Computed properties of SnPbGe2 (P3m1)

SnPbGe2 was modelled from SnSiGe2 (P3m1; itself made from SiGe by substitution) by replacing Si by Pb.

Quantum ESPRESSO relaxed the cell in PBE, with SPMS 1.0 norm-conserving PBE pseudopotentials, cutoffs of 60 Ry for the orbitals and 240 Ry for the density, and Gaussian smearing of 0.1 eV. A copy was also relaxed with the machine-learned potential PET-OMAD-S.

Computing times, on virtual CPUs of a shared server
Method | k-points | One run
PBE (Quantum ESPRESSO) | 10×10×5 | 2.4 min on 2 CPUs
r2SCAN (VASP) | 10×10×5 | not given
PET-OMAD-S | n/a | under 1 s on 1 CPU
One run is the wall time to compute the 4-atom cell from scratch, at fixed geometry with those k-points, plus any analysis of its bands, orbitals and charges, which differs between methods.

The density of states is a broadened average over interpolated bands, and can be 20% or more from the value at the Fermi level itself.

Trigonal, P3m1 (No. 156), with a = 4.461 Å, c = 7.347 Å
Pb 1a (0, 0, 0.126)
Ge 1a (0, 0, 0.506), 1b (1/3, 2/3, 0.993)
Sn 1b (1/3, 2/3, 0.625)

At 0 K, PET-OMAD-S finds no imaginary vibration in a supercell of 16 atoms. In PBE it is unstable against its elements.

Method | Formation energy (eV/atom) | Volume per atom (Å³) | Bulk modulus (GPa) | Density of states at E_F (states/eV per atom)
PBE | 0.173 | 31.65 | n/a | 0.12
PET-OMAD-S | 0.161 | 30.11 | 44 | n/a

It has no band gap in PBE.